Crystal record: Ca3MgCdAl (I4/mmm)

This crystal was built from Ca3Mg2Al (P4/mmm) by replacing 50% of the Mg by Cd in an ordered pattern.

How was it computed?
r2SCAN: meta-GGA DFT (our DFT code), gave the structure
HSE06: hybrid DFT (our DFT code), relaxed for itself
PBEsol: plane-wave DFT (our DFT code), relaxed for itself

Computing times, on virtual CPUs of a shared AMD EPYC server
Method | k-points | One run
r2SCAN (our DFT code) | 6×6×6 | 76 s on 1 CPU
r2SCAN (VASP) | 6×6×6 | not given
PBEsol (our DFT code) | 6×6×6 | 52 s on 1 CPU
mBEEF (VASP) | 6×6×6 | not given
r2SCAN+SOC (our DFT code) | 6×6×6 | 86 s on 2 CPUs
HSE06 (our DFT code) | 6×6×6 | 57 s on 12 CPUs
One run is the wall time to compute the 12-atom cell from scratch, at fixed geometry with those k-points, plus any analysis of its bands, orbitals and charges, which differs between methods.

HSE06 tends to make a metal's bands too wide and its moments too large, so a GGA is often nearer to measurement. The density of states is a broadened average over interpolated bands, and can be 20% or more from the value at the Fermi level itself.

What does the calculation predict?
Property | Method and value
Formation energy (eV/atom) | r2SCAN gives −0.220, HSE06 gives −0.194, PBEsol gives −0.216
Volume per atom (Å³) | r2SCAN gives 27.98, HSE06 gives 28.49, PBEsol gives 26.98
Bulk modulus (GPa) | HSE06 gives 31, PBEsol gives 34
Density of states within 0.4 eV of E_F (states/eV per atom) | r2SCAN gives 0.59, HSE06 gives 0.52, PBEsol gives 0.64

It has no band gap in r2SCAN. It has none in HSE06 either.

What is known of its stability?
At 0 K, r2SCAN finds no imaginary vibration at the zone centre, though the machine-learned potential PET-MAD-S 1.6 finds it unstable, with imaginary vibration in a supercell of 48 atoms (down to 31i cm⁻¹). Its r2SCAN energy of mixing from Ca3Mg2Al and Ca3Cd2Al in the P4/mmm structure is +4 meV/atom.

Where are the atoms?
The crystal is tetragonal (I4/mmm). Its primitive cell in POSCAR format:
Ca3MgCdAl
1.0
-3.8019 3.8019 0
-3.8019 -3.8019 0
3.8019 0 11.6158
Cd Mg Al Ca
2 2 2 6
Direct
0.0852 0.5852 0.1704
0.4148 0.9148 0.8296
0.5871 0.0871 0.1742
0.9129 0.4129 0.8258
0.25 0.75 0.5
0.75 0.25 0.5
0 0 0
0.5 0.5 0
0.1715 0.1715 0.3431
0.6715 0.6715 0.3431
0.3285 0.3285 0.6569
0.8285 0.8285 0.6569